Fe3Co2Al8 (I-43m)

The starting structure is that of Fe5Al8 (I-43m), with the Fe on one of its sites replaced by Co.

VASP relaxed the atoms and the lattice in PBE, with PBE PAW potentials (Al, Fe_pv, Co), a 520 eV cutoff, Gaussian smearing of 0.1 eV and 4×4×4 k-points along the computed cell's own vectors. The spins are collinear and spin–orbit coupling is left out, so no moment has an orbital part. An atom's moment is the part within a sphere round it, so the atoms' moments needn't add up to the cell's. In a test, such moments on V to Ni lay typically 0.2 to 0.4 μB from measured ordered moments. In a test, a search of spin orders like the one below ended with antiparallel spins for three in four known antiferromagnets, and with parallel ones for seven in eight ferromagnets.

Computing times, on virtual CPUs of a shared Intel Xeon server
Method | k-points | Work | Runs | Total CPU time
PBE (VASP) | 4×4×4 | 1 cell of 26 atoms, relaxed | 4 | 98 min
A total includes any relaxation, mostly from another method's geometry, and further runs for band edges, spin states, other properties or references, whose cells and meshes can differ.

The PBE formation energy is against the pure elements, each relaxed by the same method, and has no fitted corrections. In a test on known compounds, such values lay typically 0.05 eV per atom from measured enthalpies, and over 0.18 in one case of ten. It doesn't show whether the crystal is stable against other compounds.

The crystal is cubic, I-43m (No. 217), with a = 8.792 Å. These and the sites are of the conventional cell, and the computed one has 26 atoms.

Element | Site | Position | Spin moment in PBE (μB)
Al | 8c | 0.1055, 0.1055, 0.8945 | −0.02
Al | 24g | 0.1898, 0.1898, 0.4606 | −0.02
Fe | 12e | 0, 0, 0.3637 | 1.78
Co | 8c | 0.1680, 0.1680, 0.1680 | 0.45

Net spin moment of the 26-atom cell: PBE gives 11.42 μB
Formation energy: PBE gives −0.294 eV/atom
Volume: PBE gives 13.07 Å³ per atom

In PBE the state given has parallel spins, and no gap or one of under 0.1 eV. Its spins started with sizes of 3 μB on Fe and 2.5 μB on Co. The crystal was first relaxed from a start with parallel spins, and two other patterns of signs were then tried at that geometry. The first state is the one given. The nearest other had antiparallel spins that don't cancel, with a net moment of 0.78 μB for this cell, and lay 125 meV per atom of Co or Fe above it. An order that wasn't tried may lie lower. The relaxation kept the symmetry of the atoms and their starting spins. Any distortions of under 0.02 Å were then averaged out.